Relaxed structures: W

Superlattices of W and Mo were built with (001) interfaces. Each has n planes of W and then n of Mo, and n was varied. Each stands free: its atoms and lattice relaxed, so the two kinds of layer share one in-plane lattice. The two pure crystals are given unstrained, in the same structure.

W (Im-3m), relaxed in r2SCAN (our DFT code):
{"group": "Im-3m", "cell": {"a": 3.169}, "sites": [["W", "2a", 0, 0, 0]]}

W (Im-3m), relaxed in OFR2 (VASP):
{"group": "Im-3m", "cell": {"a": 3.16}, "sites": [["W", "2a", 0, 0, 0]]}

W (Im-3m), relaxed in HSE06 (our DFT code):
{"group": "Im-3m", "cell": {"a": 3.163}, "sites": [["W", "2a", 0, 0, 0]]}

MoW (Pm-3m), 1 + 1 superlattice, relaxed in r2SCAN (our DFT code):
{"group": "Pm-3m", "cell": {"a": 3.159}, "sites": [["Mo", "1a", 0, 0, 0], ["W", "1b", 0.5, 0.5, 0.5]]}

MoW (Pm-3m), 1 + 1 superlattice, relaxed in PBEsol (our DFT code):
{"group": "Pm-3m", "cell": {"a": 3.141}, "sites": [["Mo", "1a", 0, 0, 0], ["W", "1b", 0.5, 0.5, 0.5]]}

MoW (Pm-3m), 1 + 1 superlattice, relaxed in LDA (GPAW):
{"group": "Pm-3m", "cell": {"a": 3.118}, "sites": [["Mo", "1a", 0, 0, 0], ["W", "1b", 0.5, 0.5, 0.5]]}

MoW (Pm-3m), 1 + 1 superlattice, relaxed in OFR2 (VASP):
{"group": "Pm-3m", "cell": {"a": 3.148}, "sites": [["Mo", "1a", 0, 0, 0], ["W", "1b", 0.5, 0.5, 0.5]]}

MoW (Pm-3m), 1 + 1 superlattice, relaxed in HSE06 (our DFT code):
{"group": "Pm-3m", "cell": {"a": 3.149}, "sites": [["Mo", "1a", 0, 0, 0], ["W", "1b", 0.5, 0.5, 0.5]]}

MoW (Pm-3m), 1 + 1 superlattice, relaxed in optB88-vdW (CP2K):
{"group": "Pm-3m", "cell": {"a": 3.17}, "sites": [["Mo", "1a", 0, 0, 0], ["W", "1b", 0.5, 0.5, 0.5]]}

MoW (Pm-3m), 1 + 1 superlattice, relaxed in WC (SIESTA):
{"group": "Pm-3m", "cell": {"a": 3.152}, "sites": [["Mo", "1a", 0, 0, 0], ["W", "1b", 0.5, 0.5, 0.5]]}

MoW (P4/nmm), 2 + 2 superlattice, relaxed in r2SCAN (our DFT code):
{"group": "P4/nmm", "origin": 2, "cell": {"a": 3.159, "c": 6.319}, "sites": [["Mo", "2c", 0.25, 0.25, 0.3754], ["W", "2c", 0.25, 0.25, 0.8741]]}

MoW (P4/nmm), 2 + 2 superlattice, relaxed in PBEsol (our DFT code):
{"group": "P4/nmm", "origin": 2, "cell": {"a": 3.141, "c": 6.284}, "sites": [["Mo", "2c", 0.25, 0.25, 0.3754], ["W", "2c", 0.25, 0.25, 0.874]]}

MoW (P4/nmm), 2 + 2 superlattice, relaxed in OFR2 (VASP):
{"group": "P4/nmm", "origin": 2, "cell": {"a": 3.148, "c": 6.298}, "sites": [["Mo", "2c", 0.25, 0.25, 0.3755], ["W", "2c", 0.25, 0.25, 0.8741]]}

MoW (P4/mmm), 3 + 3 superlattice, relaxed in r2SCAN (our DFT code):
{"group": "P4/mmm", "cell": {"a": 3.159, "c": 9.483}, "sites": [["Mo", "1d", 0.5, 0.5, 0.5], ["Mo", "2g", 0, 0, 0.3341], ["W", "1a", 0, 0, 0], ["W", "2h", 0.5, 0.5, 0.1675]]}

MoW (P4/mmm), 3 + 3 superlattice, relaxed in PBEsol (our DFT code):
{"group": "P4/mmm", "cell": {"a": 3.141, "c": 9.427}, "sites": [["Mo", "1d", 0.5, 0.5, 0.5], ["Mo", "2g", 0, 0, 0.3344], ["W", "1a", 0, 0, 0], ["W", "2h", 0.5, 0.5, 0.1679]]}

MoW (P4/mmm), 3 + 3 superlattice, relaxed in OFR2 (VASP):
{"group": "P4/mmm", "cell": {"a": 3.148, "c": 9.449}, "sites": [["Mo", "1d", 0.5, 0.5, 0.5], ["Mo", "2g", 0, 0, 0.3343], ["W", "1a", 0, 0, 0], ["W", "2h", 0.5, 0.5, 0.1677]]}

MoW (P4/nmm), 4 + 4 superlattice, relaxed in r2SCAN (our DFT code):
{"group": "P4/nmm", "origin": 2, "cell": {"a": 3.159, "c": 12.645}, "sites": [["Mo", "2c", 0.25, 0.25, 0.3132], ["Mo", "2c", 0.25, 0.25, 0.562], ["W", "2c", 0.25, 0.25, 0.0628], ["W", "2c", 0.25, 0.25, 0.8116]]}

MoW (P4/nmm), 4 + 4 superlattice, relaxed in PBEsol (our DFT code):
{"group": "P4/nmm", "origin": 2, "cell": {"a": 3.141, "c": 12.572}, "sites": [["Mo", "2c", 0.25, 0.25, 0.3136], ["Mo", "2c", 0.25, 0.25, 0.5619], ["W", "2c", 0.25, 0.25, 0.0629], ["W", "2c", 0.25, 0.25, 0.8113]]}

MoW (P4/nmm), 4 + 4 superlattice, relaxed in OFR2 (VASP):
{"group": "P4/nmm", "origin": 2, "cell": {"a": 3.148, "c": 12.599}, "sites": [["Mo", "2c", 0.25, 0.25, 0.3134], ["Mo", "2c", 0.25, 0.25, 0.5619], ["W", "2c", 0.25, 0.25, 0.0628], ["W", "2c", 0.25, 0.25, 0.8115]]}

Mo (Im-3m), relaxed in OFR2 (VASP):
{"group": "Im-3m", "cell": {"a": 3.138}, "sites": [["Mo", "2a", 0, 0, 0]]}

Mo (Im-3m), relaxed in HSE06 (our DFT code):
{"group": "Im-3m", "cell": {"a": 3.136}, "sites": [["Mo", "2a", 0, 0, 0]]}
